Relaxed structures: Hf2MoIn

In Hf2MoIn, every Mo atom was replaced by V, Ta or W. Each began in the structure of Hf2MoIn, and the atoms and the lattice relaxed within its symmetry.

Hf2MoIn (P4/mmm), relaxed in optB86b-vdW (VASP):
{"group": "P4/mmm", "cell": {"a": 3.432, "c": 6.703}, "sites": [["Hf", "2g", 0, 0, 0.224], ["In", "1d", 0.5, 0.5, 0.5], ["Mo", "1c", 0.5, 0.5, 0]]}

Hf2MoIn (P4/mmm), relaxed in rSCAN (VASP):
{"group": "P4/mmm", "cell": {"a": 3.443, "c": 6.702}, "sites": [["Hf", "2g", 0, 0, 0.2235], ["In", "1d", 0.5, 0.5, 0.5], ["Mo", "1c", 0.5, 0.5, 0]]}

Hf2MoIn (P4/mmm), relaxed in SCAN+rVV10 (VASP):
{"group": "P4/mmm", "cell": {"a": 3.425, "c": 6.636}, "sites": [["Hf", "2g", 0, 0, 0.2245], ["In", "1d", 0.5, 0.5, 0.5], ["Mo", "1c", 0.5, 0.5, 0]]}

Hf2MoIn (P4/mmm), relaxed in HSE06 (our DFT code):
{"group": "P4/mmm", "cell": {"a": 3.453, "c": 6.729}, "sites": [["Hf", "2g", 0, 0, 0.2223], ["In", "1d", 0.5, 0.5, 0.5], ["Mo", "1c", 0.5, 0.5, 0]]}

Hf2VIn (P4/mmm), relaxed in optB86b-vdW (VASP):
{"group": "P4/mmm", "cell": {"a": 3.365, "c": 6.874}, "sites": [["Hf", "2g", 0, 0, 0.2198], ["In", "1d", 0.5, 0.5, 0.5], ["V", "1c", 0.5, 0.5, 0]]}

Hf2VIn (P4/mmm), relaxed in rSCAN (VASP):
{"group": "P4/mmm", "cell": {"a": 3.383, "c": 6.844}, "sites": [["Hf", "2g", 0, 0, 0.2206], ["In", "1d", 0.5, 0.5, 0.5], ["V", "1c", 0.5, 0.5, 0]]}

Hf2VIn (P4/mmm), relaxed in SCAN+rVV10 (VASP):
{"group": "P4/mmm", "cell": {"a": 3.365, "c": 6.775}, "sites": [["Hf", "2g", 0, 0, 0.2202], ["In", "1d", 0.5, 0.5, 0.5], ["V", "1c", 0.5, 0.5, 0]]}

Hf2VIn (P4/mmm), relaxed in HSE06 (our DFT code):
{"group": "P4/mmm", "cell": {"a": 3.4, "c": 6.853}, "sites": [["Hf", "2g", 0, 0, 0.2192], ["In", "1d", 0.5, 0.5, 0.5], ["V", "1c", 0.5, 0.5, 0]]}

Hf2TaIn (P4/mmm), relaxed in PBEsol (our DFT code):
{"group": "P4/mmm", "cell": {"a": 3.483, "c": 6.685}, "sites": [["Hf", "2g", 0, 0, 0.2323], ["In", "1d", 0.5, 0.5, 0.5], ["Ta", "1c", 0.5, 0.5, 0]]}

Hf2TaIn (P4/mmm), relaxed in optB86b-vdW (VASP):
{"group": "P4/mmm", "cell": {"a": 3.498, "c": 6.732}, "sites": [["Hf", "2g", 0, 0, 0.2319], ["In", "1d", 0.5, 0.5, 0.5], ["Ta", "1c", 0.5, 0.5, 0]]}

Hf2TaIn (P4/mmm), relaxed in rSCAN (VASP):
{"group": "P4/mmm", "cell": {"a": 3.503, "c": 6.765}, "sites": [["Hf", "2g", 0, 0, 0.2316], ["In", "1d", 0.5, 0.5, 0.5], ["Ta", "1c", 0.5, 0.5, 0]]}

Hf2TaIn (P4/mmm), relaxed in SCAN+rVV10 (VASP):
{"group": "P4/mmm", "cell": {"a": 3.477, "c": 6.674}, "sites": [["Hf", "2g", 0, 0, 0.2306], ["In", "1d", 0.5, 0.5, 0.5], ["Ta", "1c", 0.5, 0.5, 0]]}

Hf2TaIn (P4/mmm), relaxed in HSE06 (our DFT code):
{"group": "P4/mmm", "cell": {"a": 3.513, "c": 6.811}, "sites": [["Hf", "2g", 0, 0, 0.2319], ["In", "1d", 0.5, 0.5, 0.5], ["Ta", "1c", 0.5, 0.5, 0]]}

Hf2WIn (P4/mmm), relaxed in optB86b-vdW (VASP):
{"group": "P4/mmm", "cell": {"a": 3.435, "c": 6.708}, "sites": [["Hf", "2g", 0, 0, 0.2261], ["In", "1d", 0.5, 0.5, 0.5], ["W", "1c", 0.5, 0.5, 0]]}

Hf2WIn (P4/mmm), relaxed in rSCAN (VASP):
{"group": "P4/mmm", "cell": {"a": 3.439, "c": 6.709}, "sites": [["Hf", "2g", 0, 0, 0.2252], ["In", "1d", 0.5, 0.5, 0.5], ["W", "1c", 0.5, 0.5, 0]]}

Hf2WIn (P4/mmm), relaxed in SCAN+rVV10 (VASP):
{"group": "P4/mmm", "cell": {"a": 3.418, "c": 6.645}, "sites": [["Hf", "2g", 0, 0, 0.2252], ["In", "1d", 0.5, 0.5, 0.5], ["W", "1c", 0.5, 0.5, 0]]}

Hf2WIn (P4/mmm), relaxed in HSE06 (our DFT code):
{"group": "P4/mmm", "cell": {"a": 3.454, "c": 6.725}, "sites": [["Hf", "2g", 0, 0, 0.2249], ["In", "1d", 0.5, 0.5, 0.5], ["W", "1c", 0.5, 0.5, 0]]}
